Relaxed structures: PtSeTe

Films of PtSeTe were cut with (001) or (010) faces. Each has the bulk's composition, and bare surfaces. Indices refer to the conventional cell of the ordered crystal (P21/m). On the hexagonal axes of the simpler crystal in which Se and Te aren't told apart, (001) is of the type {10-10} and (010) is of the type {11-20}. The in-plane lattice was held at the bulk's, and all atoms relaxed.

PtSeTe (P21/m), relaxed in PBEsol (GPAW):
{"group": "P2_1/m", "cell": {"a": 4.989, "b": 3.913, "c": 6.751, "beta": 90.67}, "sites": [["Pt", "2e", 0.006, 0.75, 0.2417], ["Se", "2e", 0.2575, 0.25, 0.0833], ["Te", "2e", 0.2656, 0.75, 0.5898]]}

The (001) surface of PtSeTe (P21/m), 13.6 Å film, relaxed in PBEsol (GPAW):
12
Lattice="4.9892 0 0 0 3.913 0 0 0 25.3741" pbc="T T F"
Te 1.549 2.935 6.674
Pt 0.17 0.978 7.672
Se 3.776 2.935 8.512
Se 1.349 0.978 9.988
Pt 0.03 2.935 10.937
Te 3.57 0.978 11.914
Te 1.195 2.935 13.46
Pt 4.735 0.978 14.437
Se 3.417 2.935 15.386
Se 0.989 0.978 16.862
Pt 4.595 2.935 17.702
Te 3.216 0.978 18.7

The (010) surface of PtSeTe (P21/m), 9.8 Å film, relaxed in PBEsol (GPAW):
15
Lattice="6.7512 -0.0015 0 -0.0584 4.9889 0 0 0 20.8798" pbc="T T F"
Se 0.505 1.086 6.549
Te 2.776 3.835 6.483
Pt 5.082 4.937 6.8
Pt 1.625 0.022 8.523
Te 3.866 1.407 8.485
Se 6.212 3.641 8.559
Se 0.498 1.309 10.44
Te 2.794 3.679 10.44
Pt 5.063 4.985 10.44
Se 6.212 3.641 12.321
Pt 1.625 0.022 12.357
Te 3.866 1.407 12.395
Pt 5.082 4.937 14.08
Se 0.505 1.086 14.331
Te 2.776 3.835 14.397
